Relaxed structures: SnSi3Ge6

Shear strain was applied to SnSi3Ge6 between [010] and [100]. The strain is the decrease of the right angle between them, in hundredths of a radian. Indices refer to the conventional cell of the ordered crystal (Cm). Only the atoms relaxed in the strained cells.

SnSi3Ge6 (Cm), relaxed in HSE06:
{"group": "Cm", "cell": {"a": 20.904, "b": 4.025, "c": 5.698, "beta": 105.73}, "sites": [["Ge", "2a", 0.102, 0, 0.8449], ["Ge", "2a", 0.2002, 0, 0.2046], ["Ge", "2a", 0.2019, 0.5, 0.4578], ["Ge", "2a", 0.3002, 0.5, 0.8161], ["Ge", "2a", 0.3932, 0, 0.3984], ["Ge", "2a", 0.398, 0.5, 0.6513], ["Si", "2a", 0.0007, 0, 0.9694], ["Si", "2a", 0.1056, 0.5, 0.6106], ["Si", "2a", 0.2973, 0, 0.0531], ["Sn", "2a", 0.0009, 0.5, 0.2438]]}

SnSi3Ge6 (Cm), relaxed in r2SCAN+rVV10:
{"group": "Cm", "cell": {"a": 20.825, "b": 4.011, "c": 5.673, "beta": 105.72}, "sites": [["Ge", "2a", 0.1022, 0, 0.8453], ["Ge", "2a", 0.2002, 0, 0.2049], ["Ge", "2a", 0.202, 0.5, 0.4577], ["Ge", "2a", 0.3002, 0.5, 0.816], ["Ge", "2a", 0.3929, 0, 0.3984], ["Ge", "2a", 0.3979, 0.5, 0.6509], ["Si", "2a", 0.0006, 0, 0.9685], ["Si", "2a", 0.1059, 0.5, 0.6114], ["Si", "2a", 0.2972, 0, 0.0526], ["Sn", "2a", 0.0009, 0.5, 0.2444]]}

SnSi3Ge6 (Cm), relaxed in CAM-B3LYP:
{"group": "Cm", "cell": {"a": 20.87, "b": 4.013, "c": 5.695, "beta": 105.76}, "sites": [["Ge", "2a", 0.102, 0, 0.8456], ["Ge", "2a", 0.2003, 0, 0.2043], ["Ge", "2a", 0.2017, 0.5, 0.4577], ["Ge", "2a", 0.3001, 0.5, 0.8147], ["Ge", "2a", 0.3936, 0, 0.3985], ["Ge", "2a", 0.398, 0.5, 0.651], ["Si", "2a", 0.0006, 0, 0.9706], ["Si", "2a", 0.1053, 0.5, 0.6102], ["Si", "2a", 0.2975, 0, 0.0534], ["Sn", "2a", 0.0009, 0.5, 0.244]]}

SnSi3Ge6 (Cm), +1.12% shear strain between [010] and [100], relaxed in HSE06:
10
Lattice="4.0251 0.0226 0 0.0086 1.5442 5.4847 -2.0624 -8.9192 5.4829" pbc="T T T"
Ge -0.009 -1.593 1.912
Ge 2.003 -1.292 3.299
Ge 1.983 -5.028 4.362
Si 1.998 -2.764 5.193
Si 1.962 -8.835 5.651
Ge 1.978 -6.525 6.334
Ge -0.015 -2.349 6.493
Si -0.034 -6.1 7.619
Ge -0.021 -3.851 8.458
Sn -0.041 -7.721 9.63

SnSi3Ge6 (Cm), +1.12% shear strain between [010] and [100], relaxed in PBEsol:
10
Lattice="4.0198 0.0225 0 0.0086 1.5395 5.4691 -2.0597 -8.9022 5.4701" pbc="T T T"
Ge -0.01 -1.591 1.907
Ge 2 -1.296 3.291
Ge 1.981 -5.02 4.35
Si 1.995 -2.763 5.182
Si 1.96 -8.816 5.641
Ge 1.976 -6.511 6.319
Ge -0.015 -2.346 6.473
Si -0.034 -6.085 7.597
Ge -0.021 -3.841 8.435
Sn -0.041 -7.708 9.604

SnSi3Ge6 (Cm), +1.12% shear strain between [010] and [100], relaxed in r2SCAN:
10
Lattice="4.0233 0.0225 0 0.0086 1.5418 5.4773 -2.0615 -8.9135 5.4778" pbc="T T T"
Ge -0.009 -1.594 1.911
Ge 2.002 -1.296 3.295
Ge 1.982 -5.024 4.356
Si 1.997 -2.764 5.188
Si 1.961 -8.829 5.65
Ge 1.978 -6.519 6.326
Ge -0.015 -2.349 6.485
Si -0.034 -6.092 7.607
Ge -0.021 -3.848 8.448
Sn -0.041 -7.718 9.619

SnSi3Ge6 (Cm), +1.12% shear strain between [010] and [100], relaxed in r2SCAN+rVV10:
10
Lattice="4.0108 0.0225 0 0.0086 1.5371 5.4609 -2.0551 -8.8866 5.4614" pbc="T T T"
Ge -0.01 -1.59 1.906
Ge 1.996 -1.294 3.286
Ge 1.976 -5.01 4.343
Si 1.991 -2.756 5.174
Si 1.955 -8.802 5.634
Ge 1.972 -6.499 6.306
Ge -0.015 -2.341 6.466
Si -0.034 -6.072 7.583
Ge -0.021 -3.834 8.423
Sn -0.041 -7.696 9.588

SnSi3Ge6 (Cm), +2.25% shear strain between [010] and [100], relaxed in HSE06:
10
Lattice="4.0251 0.0453 0 0.0174 1.5442 5.4847 -2.1127 -8.9306 5.4829" pbc="T T T"
Ge -0.019 -1.593 1.912
Ge 1.993 -1.28 3.299
Ge 1.954 -5.016 4.362
Si 1.983 -2.753 5.193
Si 1.912 -8.823 5.651
Ge 1.944 -6.513 6.334
Ge -0.03 -2.349 6.493
Si -0.068 -6.1 7.619
Ge -0.042 -3.851 8.458
Sn -0.082 -7.721 9.63

SnSi3Ge6 (Cm), +2.25% shear strain between [010] and [100], relaxed in PBEsol:
10
Lattice="4.0198 0.0452 0 0.0173 1.5395 5.4691 -2.11 -8.9136 5.4701" pbc="T T T"
Ge -0.019 -1.591 1.907
Ge 1.99 -1.284 3.291
Ge 1.951 -5.009 4.35
Si 1.98 -2.751 5.182
Si 1.909 -8.805 5.641
Ge 1.942 -6.5 6.319
Ge -0.03 -2.346 6.473
Si -0.067 -6.085 7.597
Ge -0.042 -3.841 8.435
Sn -0.082 -7.708 9.604

SnSi3Ge6 (Cm), +2.25% shear strain between [010] and [100], relaxed in r2SCAN:
10
Lattice="4.0233 0.0453 0 0.0173 1.5418 5.4773 -2.1118 -8.9249 5.4778" pbc="T T T"
Ge -0.019 -1.594 1.911
Ge 1.992 -1.285 3.295
Ge 1.953 -5.013 4.356
Si 1.982 -2.752 5.188
Si 1.911 -8.818 5.65
Ge 1.943 -6.508 6.326
Ge -0.03 -2.349 6.485
Si -0.068 -6.092 7.607
Ge -0.042 -3.848 8.448
Sn -0.082 -7.718 9.618

SnSi3Ge6 (Cm), +2.25% shear strain between [010] and [100], relaxed in r2SCAN+rVV10:
10
Lattice="4.0108 0.0451 0 0.0173 1.5371 5.4609 -2.1052 -8.8979 5.4614" pbc="T T T"
Ge -0.019 -1.59 1.906
Ge 1.986 -1.283 3.286
Ge 1.947 -4.999 4.343
Si 1.976 -2.745 5.174
Si 1.905 -8.791 5.634
Ge 1.938 -6.488 6.306
Ge -0.03 -2.341 6.466
Si -0.068 -6.072 7.583
Ge -0.042 -3.834 8.423
Sn -0.082 -7.696 9.588

SnSi3Ge6 (Cm), +3.38% shear strain between [010] and [100], relaxed in HSE06:
10
Lattice="4.0251 0.0681 0 0.0261 1.5442 5.4847 -2.163 -8.942 5.4829" pbc="T T T"
Ge -0.028 -1.593 1.912
Ge 1.983 -1.269 3.299
Ge 1.924 -5.005 4.362
Si 1.968 -2.741 5.193
Si 1.861 -8.812 5.651
Ge 1.909 -6.502 6.334
Ge -0.044 -2.349 6.493
Si -0.103 -6.1 7.619
Ge -0.063 -3.851 8.457
Sn -0.124 -7.721 9.63

SnSi3Ge6 (Cm), +3.38% shear strain between [010] and [100], relaxed in PBEsol:
10
Lattice="4.0198 0.0679 0 0.026 1.5395 5.4691 -2.1602 -8.9249 5.4701" pbc="T T T"
Ge -0.029 -1.591 1.907
Ge 1.98 -1.273 3.291
Ge 1.921 -4.997 4.35
Si 1.965 -2.74 5.182
Si 1.858 -8.794 5.641
Ge 1.909 -6.488 6.319
Ge -0.045 -2.346 6.473
Si -0.101 -6.085 7.597
Ge -0.063 -3.841 8.435
Sn -0.124 -7.708 9.604

SnSi3Ge6 (Cm), +3.38% shear strain between [010] and [100], relaxed in r2SCAN:
10
Lattice="4.0233 0.068 0 0.0261 1.5418 5.4773 -2.1621 -8.9362 5.4778" pbc="T T T"
Ge -0.029 -1.594 1.912
Ge 1.982 -1.274 3.295
Ge 1.923 -5.001 4.356
Si 1.967 -2.741 5.188
Si 1.86 -8.806 5.65
Ge 1.909 -6.497 6.326
Ge -0.044 -2.349 6.485
Si -0.102 -6.092 7.607
Ge -0.063 -3.848 8.448
Sn -0.124 -7.718 9.618

SnSi3Ge6 (Cm), +3.38% shear strain between [010] and [100], relaxed in r2SCAN+rVV10:
10
Lattice="4.0108 0.0678 0 0.026 1.5371 5.4609 -2.1554 -8.9093 5.4614" pbc="T T T"
Ge -0.029 -1.59 1.906
Ge 1.976 -1.271 3.286
Ge 1.917 -4.987 4.343
Si 1.961 -2.734 5.174
Si 1.854 -8.78 5.634
Ge 1.903 -6.476 6.306
Ge -0.045 -2.341 6.466
Si -0.101 -6.072 7.583
Ge -0.063 -3.834 8.423
Sn -0.123 -7.696 9.588

SnSi3Ge6 (Cm), +3.38% shear strain between [010] and [100], relaxed in CAM-B3LYP:
10
Lattice="4.0134 0.0679 0 0.026 1.5435 5.4814 -2.1568 -8.9255 5.4762" pbc="T T T"
Ge -0.028 -1.59 1.912
Ge 1.979 -1.259 3.296
Ge 1.919 -4.994 4.358
Si 1.962 -2.73 5.187
Si 1.856 -8.799 5.637
Ge 1.902 -6.491 6.324
Ge -0.044 -2.343 6.495
Si -0.104 -6.091 7.614
Ge -0.063 -3.845 8.451
Sn -0.123 -7.707 9.62
